Relaxed structures: W2MoSiC4

In W2MoSiC4, every Si atom was replaced by Ge or Sn. Each began in the structure of W2MoSiC4, and the atoms and the lattice relaxed within its symmetry.

W2MoSiC4 (P3m1), relaxed in AM05 (VASP):
{"group": "P3m1", "cell": {"a": 3.099, "c": 11.469}, "sites": [["C", "1a", 0, 0, 0.7705], ["C", "1b", "1/3", "2/3", 0.5136], ["C", "1b", "1/3", "2/3", 0.9879], ["C", "1c", "2/3", "1/3", 0.2545], ["Mo", "1b", "1/3", "2/3", 0.1711], ["Si", "1a", 0, 0, 0.9409], ["W", "1b", "1/3", "2/3", 0.6867], ["W", "1c", "2/3", "1/3", 0.4268]]}

W2MoSiC4 (P3m1), relaxed in r2SCAN-L (VASP):
{"group": "P3m1", "cell": {"a": 3.129, "c": 11.526}, "sites": [["C", "1a", 0, 0, 0.7702], ["C", "1b", "1/3", "2/3", 0.5143], ["C", "1b", "1/3", "2/3", 0.9857], ["C", "1c", "2/3", "1/3", 0.2551], ["Mo", "1b", "1/3", "2/3", 0.1715], ["Si", "1a", 0, 0, 0.9403], ["W", "1b", "1/3", "2/3", 0.6873], ["W", "1c", "2/3", "1/3", 0.4277]]}

W2MoSiC4 (P3m1), relaxed in r2SCAN+rVV10 (our DFT code):
{"group": "P3m1", "cell": {"a": 3.12, "c": 11.436}, "sites": [["C", "1a", 0, 0, 0.769], ["C", "1b", "1/3", "2/3", 0.5139], ["C", "1b", "1/3", "2/3", 0.986], ["C", "1c", "2/3", "1/3", 0.2552], ["Mo", "1b", "1/3", "2/3", 0.1722], ["Si", "1a", 0, 0, 0.9404], ["W", "1b", "1/3", "2/3", 0.6871], ["W", "1c", "2/3", "1/3", 0.4282]]}

W2MoSiC4 (P3m1), relaxed in HSE06 (our DFT code):
{"group": "P3m1", "cell": {"a": 3.106, "c": 11.448}, "sites": [["C", "1a", 0, 0, 0.7684], ["C", "1b", "1/3", "2/3", 0.5145], ["C", "1b", "1/3", "2/3", 0.9863], ["C", "1c", "2/3", "1/3", 0.2555], ["Mo", "1b", "1/3", "2/3", 0.1718], ["Si", "1a", 0, 0, 0.9411], ["W", "1b", "1/3", "2/3", 0.6868], ["W", "1c", "2/3", "1/3", 0.4276]]}

W2MoSiC4 (P3m1), relaxed in HSE12s+SOC (our DFT code):
{"group": "P3m1", "cell": {"a": 3.103, "c": 11.41}, "sites": [["C", "1a", 0, 0, 0.7685], ["C", "1b", "1/3", "2/3", 0.5142], ["C", "1b", "1/3", "2/3", 0.9865], ["C", "1c", "2/3", "1/3", 0.255], ["Mo", "1b", "1/3", "2/3", 0.1722], ["Si", "1a", 0, 0, 0.941], ["W", "1b", "1/3", "2/3", 0.6869], ["W", "1c", "2/3", "1/3", 0.4278]]}

W2MoGeC4 (P3m1), relaxed in PBEsol (our DFT code):
{"group": "P3m1", "cell": {"a": 3.149, "c": 11.553}, "sites": [["C", "1a", 0, 0, 0.7613], ["C", "1b", "1/3", "2/3", 0.5098], ["C", "1b", "1/3", "2/3", 0.9979], ["C", "1c", "2/3", "1/3", 0.2565], ["Ge", "1a", 0, 0, 0.9396], ["Mo", "1b", "1/3", "2/3", 0.1769], ["W", "1b", "1/3", "2/3", 0.682], ["W", "1c", "2/3", "1/3", 0.4279]]}

W2MoGeC4 (P3m1), relaxed in r2SCAN-L (VASP):
{"group": "P3m1", "cell": {"a": 3.18, "c": 11.61}, "sites": [["C", "1a", 0, 0, 0.7605], ["C", "1b", "1/3", "2/3", 0.51], ["C", "1b", "1/3", "2/3", 0.9967], ["C", "1c", "2/3", "1/3", 0.257], ["Ge", "1a", 0, 0, 0.9398], ["Mo", "1b", "1/3", "2/3", 0.1772], ["W", "1b", "1/3", "2/3", 0.6823], ["W", "1c", "2/3", "1/3", 0.4285]]}

W2MoGeC4 (P3m1), relaxed in r2SCAN+rVV10 (our DFT code):
{"group": "P3m1", "cell": {"a": 3.166, "c": 11.523}, "sites": [["C", "1a", 0, 0, 0.7606], ["C", "1b", "1/3", "2/3", 0.51], ["C", "1b", "1/3", "2/3", 0.9962], ["C", "1c", "2/3", "1/3", 0.2569], ["Ge", "1a", 0, 0, 0.9396], ["Mo", "1b", "1/3", "2/3", 0.1774], ["W", "1b", "1/3", "2/3", 0.6824], ["W", "1c", "2/3", "1/3", 0.4289]]}

W2MoGeC4 (P3m1), relaxed in HSE06 (our DFT code):
{"group": "P3m1", "cell": {"a": 3.152, "c": 11.539}, "sites": [["C", "1a", 0, 0, 0.7599], ["C", "1b", "1/3", "2/3", 0.5106], ["C", "1b", "1/3", "2/3", 0.9964], ["C", "1c", "2/3", "1/3", 0.2573], ["Ge", "1a", 0, 0, 0.9406], ["Mo", "1b", "1/3", "2/3", 0.1769], ["W", "1b", "1/3", "2/3", 0.682], ["W", "1c", "2/3", "1/3", 0.4283]]}

W2MoGeC4 (P3m1), relaxed in HSE12s+SOC (our DFT code):
{"group": "P3m1", "cell": {"a": 3.149, "c": 11.494}, "sites": [["C", "1a", 0, 0, 0.7602], ["C", "1b", "1/3", "2/3", 0.5103], ["C", "1b", "1/3", "2/3", 0.9964], ["C", "1c", "2/3", "1/3", 0.2566], ["Ge", "1a", 0, 0, 0.9405], ["Mo", "1b", "1/3", "2/3", 0.1773], ["W", "1b", "1/3", "2/3", 0.6822], ["W", "1c", "2/3", "1/3", 0.4285]]}

W2MoSnC4 (P3m1), relaxed in PBEsol (our DFT code):
{"group": "P3m1", "cell": {"a": 3.537, "c": 9.589}, "sites": [["C", "1a", 0, 0, 0.7038], ["C", "1b", "1/3", "2/3", 0.0104], ["C", "1b", "1/3", "2/3", 0.472], ["C", "1c", "2/3", "1/3", 0.2355], ["Mo", "1b", "1/3", "2/3", 0.2456], ["Sn", "1a", 0, 0, 0.9502], ["W", "1b", "1/3", "2/3", 0.6837], ["W", "1c", "2/3", "1/3", 0.4508]]}

W2MoSnC4 (P3m1), relaxed in AM05 (VASP):
{"group": "P3m1", "cell": {"a": 3.536, "c": 9.547}, "sites": [["C", "1a", 0, 0, 0.7034], ["C", "1b", "1/3", "2/3", 0.0088], ["C", "1b", "1/3", "2/3", 0.4722], ["C", "1c", "2/3", "1/3", 0.2354], ["Mo", "1b", "1/3", "2/3", 0.2458], ["Sn", "1a", 0, 0, 0.9506], ["W", "1b", "1/3", "2/3", 0.6845], ["W", "1c", "2/3", "1/3", 0.4513]]}

W2MoSnC4 (P3m1), relaxed in r2SCAN-L (VASP):
{"group": "P3m1", "cell": {"a": 3.555, "c": 9.768}, "sites": [["C", "1a", 0, 0, 0.7079], ["C", "1b", "1/3", "2/3", 0.0108], ["C", "1b", "1/3", "2/3", 0.4716], ["C", "1c", "2/3", "1/3", 0.2355], ["Mo", "1b", "1/3", "2/3", 0.2451], ["Sn", "1a", 0, 0, 0.9513], ["W", "1b", "1/3", "2/3", 0.6815], ["W", "1c", "2/3", "1/3", 0.4482]]}

W2MoSnC4 (P3m1), relaxed in r2SCAN+rVV10 (our DFT code):
{"group": "P3m1", "cell": {"a": 3.539, "c": 9.667}, "sites": [["C", "1a", 0, 0, 0.707], ["C", "1b", "1/3", "2/3", 0.0091], ["C", "1b", "1/3", "2/3", 0.472], ["C", "1c", "2/3", "1/3", 0.2357], ["Mo", "1b", "1/3", "2/3", 0.2455], ["Sn", "1a", 0, 0, 0.951], ["W", "1b", "1/3", "2/3", 0.6826], ["W", "1c", "2/3", "1/3", 0.4491]]}

W2MoSnC4 (P3m1), relaxed in HSE06 (our DFT code):
{"group": "P3m1", "cell": {"a": 3.533, "c": 9.618}, "sites": [["C", "1a", 0, 0, 0.7049], ["C", "1b", "1/3", "2/3", 0.0083], ["C", "1b", "1/3", "2/3", 0.4722], ["C", "1c", "2/3", "1/3", 0.2361], ["Mo", "1b", "1/3", "2/3", 0.2459], ["Sn", "1a", 0, 0, 0.9521], ["W", "1b", "1/3", "2/3", 0.6831], ["W", "1c", "2/3", "1/3", 0.4493]]}

W2MoSnC4 (P3m1), relaxed in HSE12s+SOC (our DFT code):
{"group": "P3m1", "cell": {"a": 3.523, "c": 9.633}, "sites": [["C", "1a", 0, 0, 0.7065], ["C", "1b", "1/3", "2/3", 0.009], ["C", "1b", "1/3", "2/3", 0.4717], ["C", "1c", "2/3", "1/3", 0.2361], ["Mo", "1b", "1/3", "2/3", 0.246], ["Sn", "1a", 0, 0, 0.9525], ["W", "1b", "1/3", "2/3", 0.6818], ["W", "1c", "2/3", "1/3", 0.4483]]}

W2MoGeC4 (P3m1), held on the lattice of W2MoSiC4, relaxed in r2SCAN (our DFT code):
{"group": "P3m1", "cell": {"a": 3.128, "c": 11.44}, "sites": [["C", "1a", 0, 0, 0.7625], ["C", "1b", "1/3", "2/3", 0.5106], ["C", "1b", "1/3", "2/3", 0.9957], ["C", "1c", "2/3", "1/3", 0.2565], ["Ge", "1a", 0, 0, 0.9392], ["Mo", "1b", "1/3", "2/3", 0.1762], ["W", "1b", "1/3", "2/3", 0.6829], ["W", "1c", "2/3", "1/3", 0.4284]]}

W2MoGeC4 (P3m1), held on the lattice of W2MoSiC4, relaxed in PBEsol (our DFT code):
{"group": "P3m1", "cell": {"a": 3.104, "c": 11.465}, "sites": [["C", "1a", 0, 0, 0.7638], ["C", "1b", "1/3", "2/3", 0.5106], ["C", "1b", "1/3", "2/3", 0.9974], ["C", "1c", "2/3", "1/3", 0.2561], ["Ge", "1a", 0, 0, 0.939], ["Mo", "1b", "1/3", "2/3", 0.1754], ["W", "1b", "1/3", "2/3", 0.6825], ["W", "1c", "2/3", "1/3", 0.4272]]}

W2MoGeC4 (P3m1), held on the lattice of W2MoSiC4, relaxed in r2SCAN-L (VASP):
{"group": "P3m1", "cell": {"a": 3.129, "c": 11.527}, "sites": [["C", "1a", 0, 0, 0.7634], ["C", "1b", "1/3", "2/3", 0.5111], ["C", "1b", "1/3", "2/3", 0.9961], ["C", "1c", "2/3", "1/3", 0.2565], ["Ge", "1a", 0, 0, 0.9388], ["Mo", "1b", "1/3", "2/3", 0.1754], ["W", "1b", "1/3", "2/3", 0.6829], ["W", "1c", "2/3", "1/3", 0.4278]]}

W2MoGeC4 (P3m1), held on the lattice of W2MoSiC4, relaxed in r2SCAN+rVV10 (our DFT code):
{"group": "P3m1", "cell": {"a": 3.121, "c": 11.436}, "sites": [["C", "1a", 0, 0, 0.763], ["C", "1b", "1/3", "2/3", 0.5108], ["C", "1b", "1/3", "2/3", 0.9957], ["C", "1c", "2/3", "1/3", 0.2564], ["Ge", "1a", 0, 0, 0.9391], ["Mo", "1b", "1/3", "2/3", 0.1759], ["W", "1b", "1/3", "2/3", 0.6829], ["W", "1c", "2/3", "1/3", 0.4282]]}

W2MoGeC4 (P3m1), held on the lattice of W2MoSiC4, relaxed in HSE06 (our DFT code):
{"group": "P3m1", "cell": {"a": 3.107, "c": 11.442}, "sites": [["C", "1a", 0, 0, 0.7625], ["C", "1b", "1/3", "2/3", 0.5114], ["C", "1b", "1/3", "2/3", 0.996], ["C", "1c", "2/3", "1/3", 0.2567], ["Ge", "1a", 0, 0, 0.9398], ["Mo", "1b", "1/3", "2/3", 0.1754], ["W", "1b", "1/3", "2/3", 0.6826], ["W", "1c", "2/3", "1/3", 0.4277]]}

W2MoGeC4 (P3m1), held on the lattice of W2MoSiC4, relaxed in HSE12s+SOC (our DFT code):
{"group": "P3m1", "cell": {"a": 3.103, "c": 11.409}, "sites": [["C", "1a", 0, 0, 0.7626], ["C", "1b", "1/3", "2/3", 0.5111], ["C", "1b", "1/3", "2/3", 0.996], ["C", "1c", "2/3", "1/3", 0.2562], ["Ge", "1a", 0, 0, 0.9398], ["Mo", "1b", "1/3", "2/3", 0.1758], ["W", "1b", "1/3", "2/3", 0.6827], ["W", "1c", "2/3", "1/3", 0.4278]]}
